Crystal record: Zr6SnPb (P-6m2)

This crystal was derived from Ti3Sn (P63/mmc) by replacing Ti by Zr, then making a 1 + 1 superlattice of Sn and Pb (0001) planes.

Method
r2SCAN: meta-GGA DFT (VASP), gave the structure
PBEsol: plane-wave DFT (Quantum ESPRESSO), relaxed for itself
PET-OMat-S: machine-learned potential, relaxed for itself
r2SCAN-L: meta-GGA DFT (VASP), at the r2SCAN geometry

Computing times, on virtual CPUs of a shared Intel Xeon server
Method | k-points | One run
r2SCAN (VASP) | 8×7×7 | not given
r2SCAN (GPAW) | 8×7×7 | 4.4 min on 8 CPUs
PBEsol (Quantum ESPRESSO) | 8×7×7 | not given
r2SCAN-L (VASP) | 8×7×7 | not given
r2SCAN+rVV10 (VASP) | 8×7×7 | not given
PET-OMat-S | n/a | under 1 s on 1 CPU
One run is the wall time to compute the 8-atom cell from scratch, at fixed geometry with those k-points, plus any analysis of its bands, orbitals and charges, which differs between methods.

A machine-learned potential finds that this structure, once disturbed, distorts and gains at least 11 meV per atom. r2SCAN-L is an orbital-free form of r2SCAN, which takes the density's Laplacian in place of the kinetic energy density. The density of states is a broadened average over interpolated bands, and can be 20% or more from the value at the Fermi level itself. The k-mesh alone can make changes of about 3% in the density of states, so its trend here is hardly resolved.

Properties
Property | Method and value
Formation energy (eV/atom) | r2SCAN gives −0.308, PBEsol gives −0.319, PET-OMat-S gives −0.256
Volume per atom (Å³) | r2SCAN gives 22.61, PBEsol gives 21.77, PET-OMat-S gives 22.65
Density of states within 0.4 eV of E_F (states/eV per atom) | r2SCAN gives 0.90, PBEsol gives 0.97, r2SCAN-L gives 0.99

It has no band gap in r2SCAN, and the states at the Fermi level are mainly Zr d.

Stability
At 0 K, PET-OMat-S finds it unstable against strain.

Structure
The crystal is hexagonal (P-6m2). Its primitive cell in extended XYZ format, in Å:
8
Lattice="0 0 -5.203 3.1677 -5.4865 0 -6.3353 0 0" pbc="T T T"
Zr -1.593 -0.919 -3.902
Zr -1.585 -4.573 -1.301
Zr 0 -1.828 -1.301
Zr -3.168 -3.648 -3.902
Zr -4.743 -0.919 -3.902
Zr 1.585 -4.573 -1.301
Pb 0 -3.658 -3.902
Sn -3.168 -1.829 -1.301